Relaxed structures: TiSeHBr

Superlattices of TiSeHBr and ZrSeHBr were built with (0001) interfaces. Each has n planes of Ti and then n of Zr, and n was varied. Indices refer to the conventional cell of the ordered crystal (R3m). Each stands free: its atoms and lattice relaxed, so the two kinds of layer share one in-plane lattice. The two pure crystals are given unstrained, in the same structure.

TiSeHBr (R3m), relaxed in HSE06+D3 (VASP):
{"group": "R3m", "cell": {"a": 3.362, "c": 20.473}, "sites": [["Br", "3a", 0, 0, 0.2431], ["H", "3a", 0, 0, 0.6641], ["Se", "3a", 0, 0, 0.4128], ["Ti", "3a", 0, 0, 0.9986]]}

ZrTiSe2H2Br2 (R3m), 1 + 1 superlattice, relaxed in rev-vdW-DF2 (VASP):
{"group": "R3m", "cell": {"a": 3.499, "c": 40.514}, "sites": [["Br", "3a", 0, 0, 0.1211], ["Br", "3a", 0, 0, 0.6183], ["H", "3a", 0, 0, 0.3313], ["H", "3a", 0, 0, 0.8322], ["Se", "3a", 0, 0, 0.2067], ["Se", "3a", 0, 0, 0.7102], ["Ti", "3a", 0, 0, 0.499], ["Zr", "3a", 0, 0, 0.9997]]}

ZrTiSe2H2Br2 (R3m), 1 + 1 superlattice, relaxed in r2SCAN+D3(BJ) (VASP):
{"group": "R3m", "cell": {"a": 3.498, "c": 40.54}, "sites": [["Br", "3a", 0, 0, 0.3814], ["Br", "3a", 0, 0, 0.8786], ["H", "3a", 0, 0, 0.1679], ["H", "3a", 0, 0, 0.6687], ["Se", "3a", 0, 0, 0.2902], ["Se", "3a", 0, 0, 0.7936], ["Ti", "3a", 0, 0, 0.5007], ["Zr", "3a", 0, 0, 0.0001]]}

ZrTiSe2H2Br2 (R3m), 2 + 2 superlattice, relaxed in HSE06+D3 (VASP):
{"group": "R3m", "cell": {"a": 3.478, "c": 82.525}, "sites": [["Br", "3a", 0, 0, 0.062], ["Br", "3a", 0, 0, 0.3106], ["Br", "3a", 0, 0, 0.559], ["Br", "3a", 0, 0, 0.8105], ["H", "3a", 0, 0, 0.1653], ["H", "3a", 0, 0, 0.4168], ["H", "3a", 0, 0, 0.6664], ["H", "3a", 0, 0, 0.9149], ["Se", "3a", 0, 0, 0.1034], ["Se", "3a", 0, 0, 0.3552], ["Se", "3a", 0, 0, 0.6036], ["Se", "3a", 0, 0, 0.8519], ["Ti", "3a", 0, 0, 0.4989], ["Ti", "3a", 0, 0, 0.7504], ["Zr", "3a", 0, 0, 0.0007], ["Zr", "3a", 0, 0, 0.2492]]}

ZrTiSe2H2Br2 (R3m), 2 + 2 superlattice, relaxed in rev-vdW-DF2 (VASP):
{"group": "R3m", "cell": {"a": 3.499, "c": 81.011}, "sites": [["Br", "3a", 0, 0, 0.0614], ["Br", "3a", 0, 0, 0.3099], ["Br", "3a", 0, 0, 0.5584], ["Br", "3a", 0, 0, 0.8098], ["H", "3a", 0, 0, 0.1653], ["H", "3a", 0, 0, 0.4169], ["H", "3a", 0, 0, 0.6665], ["H", "3a", 0, 0, 0.9149], ["Se", "3a", 0, 0, 0.1042], ["Se", "3a", 0, 0, 0.3559], ["Se", "3a", 0, 0, 0.6043], ["Se", "3a", 0, 0, 0.8526], ["Ti", "3a", 0, 0, 0.4987], ["Ti", "3a", 0, 0, 0.7503], ["Zr", "3a", 0, 0, 0.0006], ["Zr", "3a", 0, 0, 0.2491]]}

ZrTiSe2H2Br2 (R3m), 2 + 2 superlattice, relaxed in r2SCAN+D3(BJ) (VASP):
{"group": "R3m", "cell": {"a": 3.498, "c": 81.076}, "sites": [["Br", "3a", 0, 0, 0.0615], ["Br", "3a", 0, 0, 0.31], ["Br", "3a", 0, 0, 0.5585], ["Br", "3a", 0, 0, 0.8099], ["H", "3a", 0, 0, 0.1653], ["H", "3a", 0, 0, 0.4169], ["H", "3a", 0, 0, 0.6664], ["H", "3a", 0, 0, 0.9148], ["Se", "3a", 0, 0, 0.104], ["Se", "3a", 0, 0, 0.3556], ["Se", "3a", 0, 0, 0.6041], ["Se", "3a", 0, 0, 0.8524], ["Ti", "3a", 0, 0, 0.4989], ["Ti", "3a", 0, 0, 0.7504], ["Zr", "3a", 0, 0, 0.0007], ["Zr", "3a", 0, 0, 0.2491]]}

ZrSeHBr (R3m), relaxed in HSE06+D3 (VASP):
{"group": "R3m", "cell": {"a": 3.575, "c": 20.731}, "sites": [["Br", "3a", 0, 0, 0.2409], ["H", "3a", 0, 0, 0.6625], ["Se", "3a", 0, 0, 0.4156], ["Zr", "3a", 0, 0, 0.9996]]}

ZrSeHBr (R3m), relaxed in rev-vdW-DF2 (VASP):
{"group": "R3m", "cell": {"a": 3.59, "c": 20.382}, "sites": [["Br", "3a", 0, 0, 0.7616], ["H", "3a", 0, 0, 0.3374], ["Se", "3a", 0, 0, 0.5817], ["Zr", "3a", 0, 0, 0.0006]]}
